Relaxed structures: Cr2I2ClBr3

Biaxial strain was applied to a sheet of Cr2I2ClBr3 in its plane. Positive strain is tensile. Only the atoms relaxed in the strained cells.

A sheet of Cr2I2ClBr3, -0.5% biaxial strain in its plane, spin-polarized, relaxed in r2SCAN (VASP):
8
Lattice="6.4549 -0.0703 0 -3.2883 5.6955 0 0 0 15.9167" pbc="T T F"
I 2.076 3.672 6.337
I -1.051 5.664 6.337
Cl -1.188 2.059 6.713
Cr 3.262 1.863 7.973
Cr -0.078 3.732 7.973
Br 1.164 2.019 9.361
Br 0.836 5.627 9.361
Br -2.097 3.633 9.461

A sheet of Cr2I2ClBr3, -0.5% biaxial strain in its plane, spin-polarized, relaxed in PBE (GPAW):
8
Lattice="6.4936 -0.0774 0 -3.3138 5.7397 0 0 0 15.9167" pbc="T T F"
I 2.08 3.683 6.333
I -1.05 5.702 6.333
Cl -1.206 2.089 6.71
Cr 3.28 1.873 7.971
Cr -0.083 3.759 7.971
Br 1.177 2.048 9.363
Br 0.817 5.667 9.363
Br -2.104 3.644 9.47

A sheet of Cr2I2ClBr3, +0.5% biaxial strain in its plane, spin-polarized, relaxed in r2SCAN (VASP):
8
Lattice="6.5198 -0.071 0 -3.3214 5.7528 0 0 0 15.9167" pbc="T T F"
I 2.093 3.7 6.348
I -1.052 5.719 6.348
Cl -1.208 2.093 6.717
Cr 3.296 1.882 7.971
Cr -0.08 3.769 7.971
Br 1.186 2.056 9.352
Br 0.825 5.683 9.352
Br -2.108 3.65 9.456

A sheet of Cr2I2ClBr3, +0.5% biaxial strain in its plane, spin-polarized, relaxed in PBE (GPAW):
8
Lattice="6.5588 -0.0782 0 -3.3471 5.7974 0 0 0 15.9167" pbc="T T F"
I 2.097 3.71 6.344
I -1.05 5.758 6.344
Cl -1.226 2.124 6.715
Cr 3.314 1.893 7.97
Cr -0.085 3.796 7.97
Br 1.199 2.085 9.354
Br 0.806 5.723 9.354
Br -2.115 3.663 9.466

A sheet of Cr2I2ClBr3, +1% biaxial strain in its plane, spin-polarized, relaxed in r2SCAN (VASP):
8
Lattice="6.5522 -0.0713 0 -3.3379 5.7814 0 0 0 15.9167" pbc="T T F"
I 2.101 3.713 6.353
I -1.052 5.747 6.353
Cl -1.218 2.11 6.719
Cr 3.313 1.892 7.971
Cr -0.081 3.787 7.971
Br 1.197 2.074 9.348
Br 0.82 5.71 9.348
Br -2.113 3.659 9.455

A sheet of Cr2I2ClBr3, +1% biaxial strain in its plane, spin-polarized, relaxed in PBE (GPAW):
8
Lattice="6.5915 -0.0786 0 -3.3638 5.8263 0 0 0 15.9167" pbc="T T F"
I 2.105 3.723 6.349
I -1.049 5.787 6.349
Cl -1.237 2.142 6.717
Cr 3.331 1.903 7.969
Cr -0.086 3.814 7.969
Br 1.21 2.103 9.35
Br 0.801 5.751 9.35
Br -2.12 3.672 9.464
